Relaxed structures: Ca6FeN5

One point defect at a time was put into Ca6FeN5: Fe-on-Ca antisite; F interstitial. The perfect cell has 24 atoms. Its lattice was held, and the atoms relaxed.

Ca6FeN5 (P63/mcm), spin-polarized, relaxed in r2SCAN:
{"group": "P6_3/mcm", "cell": {"a": 6.209, "c": 12.184}, "sites": [["Ca", "12k", 0, 0.3985, 0.1206], ["Fe", "2a", 0, 0, 0.25], ["N", "4d", "1/3", "2/3", 0], ["N", "6g", 0, 0.2881, 0.75]]}

Ca6FeN5 (P63/mcm), spin-polarized, relaxed in PBEsol:
{"group": "P6_3/mcm", "cell": {"a": 6.162, "c": 12.086}, "sites": [["Ca", "12k", 0, 0.3964, 0.1204], ["Fe", "2a", 0, 0, 0.25], ["N", "4d", "1/3", "2/3", 0], ["N", "6g", 0, 0.2873, 0.75]]}

Ca6FeN5 (P63/mcm), spin-polarized, relaxed in r2SCAN+rVV10:
{"group": "P6_3/mcm", "cell": {"a": 6.19, "c": 12.147}, "sites": [["Ca", "12k", 0, 0.3977, 0.1206], ["Fe", "2a", 0, 0, 0.25], ["N", "4d", "1/3", "2/3", 0], ["N", "6g", 0, 0.2886, 0.75]]}

A neutral Fe-on-Ca antisite in Ca6FeN5 (P63/mcm), 24-atom cell, spin-polarized, relaxed in r2SCAN:
24
Lattice="6.2093 0 0 -3.1046 5.3774 0 0 0 12.1844" pbc="T T T"
N 3.301 1.653 0.067
N 0.197 3.724 0.067
Fe 3.493 0 1.089
Ca -1.177 2.525 1.608
Ca 1.928 2.853 1.608
N 4.254 0 2.902
Fe 6.056 0 2.928
N 0.569 1.622 3.169
N 3.674 3.756 3.169
Ca 2.31 0 4.451
Ca 4.832 2.114 4.67
Ca 1.727 3.263 4.67
N 2.975 1.764 6.089
N -0.13 3.613 6.089
Ca 3.593 0 7.481
Ca 1.161 2.177 7.596
Ca 4.265 3.2 7.596
Fe 6.209 0 9.1
N 1.804 0 9.206
N -0.818 1.621 9.202
N 2.286 3.757 9.202
Ca 3.845 0 10.566
Ca 1.317 2.069 10.751
Ca -1.787 3.308 10.751

A neutral Fe-on-Ca antisite in Ca6FeN5 (P63/mcm), 24-atom cell, spin-polarized, relaxed in PBEsol:
24
Lattice="6.1621 0 0 -3.0811 5.3366 0 0 0 12.0864" pbc="T T T"
N 3.186 1.609 0.105
N 0.105 3.727 0.105
Fe 3.326 0 0.995
Ca -1.235 2.412 1.631
Ca 1.846 2.925 1.631
N 4.341 0 2.402
Fe 5.974 0 2.971
N 0.585 1.58 3.19
N 3.666 3.756 3.19
Ca 2.322 0 4.361
Ca 4.875 2.135 4.705
Ca 1.794 3.202 4.705
N 2.996 1.74 6.044
N -0.085 3.596 6.044
Ca 3.636 0 7.43
Ca 1.179 2.135 7.572
Ca 4.26 3.202 7.572
Fe 0.02 0 9.043
N 1.821 0 9.117
N -0.84 1.598 9.163
N 2.242 3.739 9.163
Ca 3.844 0 10.458
Ca 1.26 2.031 10.678
Ca -1.821 3.306 10.678

A neutral Fe-on-Ca antisite in Ca6FeN5 (P63/mcm), 24-atom cell, spin-polarized, relaxed in r2SCAN+rVV10:
24
Lattice="6.1898 0 0 -3.0949 5.3605 0 0 0 12.1466" pbc="T T T"
N 3.284 1.648 0.068
N 0.189 3.712 0.068
Fe 3.471 0 1.087
Ca -1.172 2.507 1.601
Ca 1.923 2.853 1.601
N 4.248 0 2.893
Fe 6.047 0 2.911
N 0.58 1.616 3.158
N 3.675 3.745 3.158
Ca 2.304 0 4.443
Ca 4.826 2.1 4.658
Ca 1.732 3.26 4.658
N 2.969 1.759 6.068
N -0.126 3.602 6.068
Ca 3.593 0 7.466
Ca 1.156 2.165 7.573
Ca 4.251 3.196 7.573
Fe 6.184 0 9.069
N 1.799 0 9.174
N -0.829 1.618 9.173
N 2.266 3.743 9.173
Ca 3.831 0 10.531
Ca 1.302 2.057 10.718
Ca -1.793 3.303 10.718

A neutral F interstitial in Ca6FeN5 (P63/mcm), 24-atom cell, spin-polarized, relaxed in r2SCAN:
25
Lattice="6.2093 0 0 -3.1046 5.3774 0 0 0 12.1844" pbc="T T T"
Ca 1.918 0 1.099
Ca 4.709 2.049 1.334
Ca 1.604 3.328 1.334
F 3.724 0 2.378
N 0.637 1.54 2.801
N 3.741 3.838 2.801
Fe 0.202 0 3.504
Ca 2.81 0 4.528
Ca -1.257 2.315 4.577
Ca 1.847 3.063 4.577
N 5.486 0 4.906
N 3.113 1.81 5.985
N 0.009 3.567 5.985
Ca 4.185 0 7.105
Ca 1.243 1.991 7.466
Ca -1.862 3.386 7.466
N 5.266 1.608 9.005
N 2.162 3.77 9.005
N 1.581 0 9.099
Fe 6.03 0 9.189
Ca 3.447 0 10.512
Ca 1.036 2.223 10.551
Ca 4.14 3.155 10.551
N 2.838 1.809 12.054
N -0.267 3.569 12.054

A neutral F interstitial in Ca6FeN5 (P63/mcm), 24-atom cell, spin-polarized, relaxed in PBEsol:
25
Lattice="6.1621 0 0 -3.0811 5.3366 0 0 0 12.0864" pbc="T T T"
Ca 1.888 0 1.082
Ca 4.681 2.015 1.329
Ca 1.6 3.322 1.329
F 3.687 0 2.351
N 0.641 1.533 2.783
N 3.722 3.804 2.783
Fe 0.211 0 3.487
Ca 2.793 0 4.489
Ca -1.243 2.295 4.531
Ca 1.838 3.042 4.531
N 5.445 0 4.89
N 3.091 1.805 5.943
N 0.01 3.532 5.943
Ca 4.141 0 7.067
Ca 1.224 1.972 7.383
Ca -1.857 3.364 7.383
N 5.181 1.54 8.95
N 2.1 3.796 8.95
N 1.596 0 8.99
Fe 6.022 0 9.093
Ca 3.473 0 10.419
Ca 1.013 2.194 10.489
Ca 4.095 3.142 10.489
N 2.816 1.8 11.95
N -0.265 3.537 11.95

A neutral F interstitial in Ca6FeN5 (P63/mcm), 24-atom cell, spin-polarized, relaxed in r2SCAN+rVV10:
25
Lattice="6.1898 0 0 -3.0949 5.3605 0 0 0 12.1466" pbc="T T T"
Ca 1.909 0 1.095
Ca 4.704 2.035 1.331
Ca 1.609 3.325 1.331
F 3.719 0 2.371
N 0.639 1.538 2.795
N 3.734 3.822 2.795
Fe 0.206 0 3.501
Ca 2.801 0 4.509
Ca -1.259 2.308 4.557
Ca 1.836 3.052 4.557
N 5.483 0 4.912
N 3.097 1.804 5.964
N 0.003 3.557 5.964
Ca 4.16 0 7.094
Ca 1.226 1.98 7.434
Ca -1.869 3.381 7.434
N 5.245 1.604 8.974
N 2.15 3.756 8.974
N 1.58 0 9.063
Fe 6.01 0 9.165
Ca 3.442 0 10.479
Ca 1.035 2.214 10.517
Ca 4.129 3.147 10.517
N 2.833 1.803 12.017
N -0.262 3.557 12.017
